Relaxed structures: Cs3ZnCl5

In Cs3ZnCl5, every Zn atom was replaced by Mg, Ni or Cd. Each began in the structure of Cs3ZnCl5, and the atoms and the lattice relaxed within its symmetry.

Cs3NiCl5 (I4/mcm), spin-polarized, relaxed in PBEsol (VASP):
{"group": "I4/mcm", "cell": {"a": 9.027, "c": 14.657}, "sites": [["Cl", "4c", 0, 0, 0], ["Cl", "16l", 0.132, 0.368, 0.3474], ["Cs", "4a", 0, 0, 0.25], ["Cs", "8h", 0.1667, 0.3333, 0], ["Ni", "4b", 0, 0.5, 0.25]]}

Cs3CdCl5 (I4/mcm), held on the lattice of Cs3ZnCl5, relaxed in PBEsol (VASP):
{"group": "I4/mcm", "cell": {"a": 9.131, "c": 14.345}, "sites": [["Cd", "4b", 0, 0.5, 0.25], ["Cl", "4c", 0, 0, 0], ["Cl", "16l", 0.1527, 0.3473, 0.3499], ["Cs", "4a", 0, 0, 0.25], ["Cs", "8h", 0.1565, 0.3435, 0]]}
